Trigonal Mg2HgZn4O7 from first principles

This crystal was built from Mg2CdZn4O7 (R3m; itself made from ZnO by substitution) by replacing Cd by Hg.

How was it computed?
Structure relaxed by r2SCAN in our DFT code. Also run on that structure: the hybrid HSE06 (our DFT code). Relaxed separately: PBEsol (our DFT code).

Computing times, on virtual CPUs of a shared AMD EPYC server
Method | k-points | One run
r2SCAN (our DFT code) | 10×10×10 | 5.2 min on 1 CPU
r2SCAN (VASP) | 10×10×10 | not given
PBEsol (our DFT code) | 10×10×10 | 3 min on 1 CPU
r2SCAN+D4 (VASP) | 10×10×10 | not given
CAM-B3LYP (our DFT code) | 6×6×6 | 3.3 min on 6 CPUs
HSE06 (our DFT code) | 6×6×6 | 74 s on 6 CPUs
HSE06 (VASP) | 5×5×5 | not given
One run is the wall time to compute the 14-atom cell from scratch, at fixed geometry with those k-points, plus any analysis of its bands, orbitals and charges, which differs between methods. Semilocal runs correct the energies, forces and stresses of HSE06 (VASP) for a coarse k-mesh, and a single run's time leaves them out.

Spin-orbit coupling is left out of the properties listed below, though the crystal holds Hg.

Where are the atoms?
The crystal is trigonal (R3m). Its primitive cell in fractional coordinates:
a, b, c = 3.251, 3.251, 19.157 Å; α, β, γ = 94.87°, 90°, 60°
O 0.3172 0.3656 0.0483
O 0.6049 0.7902 0.1853
O 0.8926 0.2148 0.3222
O 0.1799 0.6401 0.4602
O 0.4674 0.0651 0.5977
O 0.7562 0.4876 0.7314
O 0.029 0.942 0.913
Mg 0.1456 0.7088 0.5632
Mg 0.433 0.1341 0.7011
Zn 0.9953 0.0094 0.0141
Zn 0.2829 0.4341 0.1512
Zn 0.5706 0.8589 0.2883
Zn 0.8583 0.2834 0.4251
Hg 0.7171 0.5658 0.8487

What does the calculation predict?
Property | r2SCAN | HSE06 | PBEsol
Band gap (eV) | 0.31 | 1.18 | 0.03
Formation energy (eV/atom) | −1.748 | n/a | −1.599
Volume per atom (Å³) | 12.47 | n/a | 12.44
Harmonic-mean electron mass (m_e) | 0.210 | n/a | n/a
Harmonic-mean hole mass (m_e) | 0.63 | n/a | n/a

In r2SCAN the gap is direct; the valence edge is mainly O p. CAM-B3LYP typically makes a semiconductor's gap 2.5 eV too wide. The hybrid CAM-B3LYP in our DFT code disagrees on the band gap, giving 4.03 eV.

What is known of its stability?
At 0 K, the machine-learned potential MACE-MPA-0 finds no imaginary vibration in a supercell of 56 atoms.